Relaxed structures: In2Ga3Al3N8

In In2Ga3Al3N8, every N atom was replaced by P, As or Sb. Each began in the structure of In2Ga3Al3N8, and the atoms and the lattice relaxed within its symmetry.

In2Ga3Al3N8 (P3m1), relaxed in PBEsol (VASP):
{"group": "P3m1", "cell": {"a": 3.235, "c": 21.191}, "sites": [["Al", "1a", 0, 0, 0.1235], ["Al", "1c", "2/3", "1/3", 0.0076], ["Al", "1c", "2/3", "1/3", 0.5048], ["Ga", "1a", 0, 0, 0.6239], ["Ga", "1c", "2/3", "1/3", 0.2425], ["Ga", "1c", "2/3", "1/3", 0.7451], ["In", "1a", 0, 0, 0.3756], ["In", "1a", 0, 0, 0.8783], ["N", "1a", 0, 0, 0.2127], ["N", "1a", 0, 0, 0.4786], ["N", "1a", 0, 0, 0.7159], ["N", "1a", 0, 0, 0.9814], ["N", "1c", "2/3", "1/3", 0.0967], ["N", "1c", "2/3", "1/3", 0.3333], ["N", "1c", "2/3", "1/3", 0.5941], ["N", "1c", "2/3", "1/3", 0.836]]}

In2Ga3Al3N8 (P3m1), relaxed in r2SCAN (VASP):
{"group": "P3m1", "cell": {"a": 3.237, "c": 21.219}, "sites": [["Al", "1a", 0, 0, 0.1235], ["Al", "1c", "2/3", "1/3", 0.008], ["Al", "1c", "2/3", "1/3", 0.505], ["Ga", "1a", 0, 0, 0.6239], ["Ga", "1c", "2/3", "1/3", 0.2422], ["Ga", "1c", "2/3", "1/3", 0.7452], ["In", "1a", 0, 0, 0.3754], ["In", "1a", 0, 0, 0.8784], ["N", "1a", 0, 0, 0.2122], ["N", "1a", 0, 0, 0.4788], ["N", "1a", 0, 0, 0.7159], ["N", "1a", 0, 0, 0.9818], ["N", "1c", "2/3", "1/3", 0.0967], ["N", "1c", "2/3", "1/3", 0.333], ["N", "1c", "2/3", "1/3", 0.5938], ["N", "1c", "2/3", "1/3", 0.8361]]}

In2Ga3Al3P8 (P3m1), relaxed in PBEsol (VASP):
{"group": "P3m1", "cell": {"a": 3.919, "c": 25.859}, "sites": [["Al", "1a", 0, 0, 0.125], ["Al", "1c", "2/3", "1/3", 0.0034], ["Al", "1c", "2/3", "1/3", 0.5035], ["Ga", "1a", 0, 0, 0.6253], ["Ga", "1c", "2/3", "1/3", 0.2466], ["Ga", "1c", "2/3", "1/3", 0.7463], ["In", "1a", 0, 0, 0.3761], ["In", "1a", 0, 0, 0.8758], ["P", "1a", 0, 0, 0.217], ["P", "1a", 0, 0, 0.4743], ["P", "1a", 0, 0, 0.7169], ["P", "1a", 0, 0, 0.9741], ["P", "1c", "2/3", "1/3", 0.0954], ["P", "1c", "2/3", "1/3", 0.3375], ["P", "1c", "2/3", "1/3", 0.5956], ["P", "1c", "2/3", "1/3", 0.8372]]}

In2Ga3Al3P8 (P3m1), relaxed in r2SCAN (VASP):
{"group": "P3m1", "cell": {"a": 3.927, "c": 25.932}, "sites": [["Al", "1a", 0, 0, 0.125], ["Al", "1c", "2/3", "1/3", 0.0036], ["Al", "1c", "2/3", "1/3", 0.5036], ["Ga", "1a", 0, 0, 0.6254], ["Ga", "1c", "2/3", "1/3", 0.2465], ["Ga", "1c", "2/3", "1/3", 0.7463], ["In", "1a", 0, 0, 0.376], ["In", "1a", 0, 0, 0.8759], ["P", "1a", 0, 0, 0.2167], ["P", "1a", 0, 0, 0.4744], ["P", "1a", 0, 0, 0.7169], ["P", "1a", 0, 0, 0.9743], ["P", "1c", "2/3", "1/3", 0.0954], ["P", "1c", "2/3", "1/3", 0.3374], ["P", "1c", "2/3", "1/3", 0.5954], ["P", "1c", "2/3", "1/3", 0.8373]]}

In2Ga3Al3As8 (P3m1), relaxed in PBEsol (VASP):
{"group": "P3m1", "cell": {"a": 4.072, "c": 26.864}, "sites": [["Al", "1a", 0, 0, 0.1249], ["Al", "1c", "2/3", "1/3", 0.0032], ["Al", "1c", "2/3", "1/3", 0.5032], ["As", "1a", 0, 0, 0.2169], ["As", "1a", 0, 0, 0.474], ["As", "1a", 0, 0, 0.7171], ["As", "1a", 0, 0, 0.9739], ["As", "1c", "2/3", "1/3", 0.0952], ["As", "1c", "2/3", "1/3", 0.3379], ["As", "1c", "2/3", "1/3", 0.5953], ["As", "1c", "2/3", "1/3", 0.8378], ["Ga", "1a", 0, 0, 0.6253], ["Ga", "1c", "2/3", "1/3", 0.2467], ["Ga", "1c", "2/3", "1/3", 0.7466], ["In", "1a", 0, 0, 0.376], ["In", "1a", 0, 0, 0.876]]}

In2Ga3Al3As8 (P3m1), relaxed in r2SCAN (VASP):
{"group": "P3m1", "cell": {"a": 4.075, "c": 26.911}, "sites": [["Al", "1a", 0, 0, 0.1249], ["Al", "1c", "2/3", "1/3", 0.0035], ["Al", "1c", "2/3", "1/3", 0.5032], ["As", "1a", 0, 0, 0.2167], ["As", "1a", 0, 0, 0.4741], ["As", "1a", 0, 0, 0.717], ["As", "1a", 0, 0, 0.9742], ["As", "1c", "2/3", "1/3", 0.0953], ["As", "1c", "2/3", "1/3", 0.3377], ["As", "1c", "2/3", "1/3", 0.595], ["As", "1c", "2/3", "1/3", 0.8378], ["Ga", "1a", 0, 0, 0.6252], ["Ga", "1c", "2/3", "1/3", 0.2467], ["Ga", "1c", "2/3", "1/3", 0.7466], ["In", "1a", 0, 0, 0.376], ["In", "1a", 0, 0, 0.8761]]}

In2Ga3Al3Sb8 (P3m1), relaxed in PBEsol (VASP):
{"group": "P3m1", "cell": {"a": 4.399, "c": 28.979}, "sites": [["Al", "1a", 0, 0, 0.1254], ["Al", "1c", "2/3", "1/3", 0.0024], ["Al", "1c", "2/3", "1/3", 0.5032], ["Ga", "1a", 0, 0, 0.6253], ["Ga", "1c", "2/3", "1/3", 0.2474], ["Ga", "1c", "2/3", "1/3", 0.7462], ["In", "1a", 0, 0, 0.3762], ["In", "1a", 0, 0, 0.8753], ["Sb", "1a", 0, 0, 0.218], ["Sb", "1a", 0, 0, 0.4733], ["Sb", "1a", 0, 0, 0.7172], ["Sb", "1a", 0, 0, 0.9725], ["Sb", "1c", "2/3", "1/3", 0.095], ["Sb", "1c", "2/3", "1/3", 0.3388], ["Sb", "1c", "2/3", "1/3", 0.5959], ["Sb", "1c", "2/3", "1/3", 0.8378]]}

In2Ga3Al3Sb8 (P3m1), relaxed in r2SCAN (VASP):
{"group": "P3m1", "cell": {"a": 4.41, "c": 29.13}, "sites": [["Al", "1a", 0, 0, 0.1252], ["Al", "1c", "2/3", "1/3", 0.0026], ["Al", "1c", "2/3", "1/3", 0.503], ["Ga", "1a", 0, 0, 0.6255], ["Ga", "1c", "2/3", "1/3", 0.2474], ["Ga", "1c", "2/3", "1/3", 0.747], ["In", "1a", 0, 0, 0.3759], ["In", "1a", 0, 0, 0.8755], ["Sb", "1a", 0, 0, 0.2176], ["Sb", "1a", 0, 0, 0.4732], ["Sb", "1a", 0, 0, 0.7173], ["Sb", "1a", 0, 0, 0.9727], ["Sb", "1c", "2/3", "1/3", 0.0949], ["Sb", "1c", "2/3", "1/3", 0.3387], ["Sb", "1c", "2/3", "1/3", 0.5954], ["Sb", "1c", "2/3", "1/3", 0.8383]]}
